Relaxed structures: RuS2

Hydrostatic pressure was applied to RuS2. The atoms and the lattice relaxed at each pressure.

RuS2 (Pa-3), at 9 GPa, relaxed in rev-vdW-DF2 (VASP):
{"group": "Pa-3", "cell": {"a": 5.547}, "sites": [["Ru", "4a", 0, 0, 0], ["S", "8c", 0.1136, 0.6136, 0.8864]]}
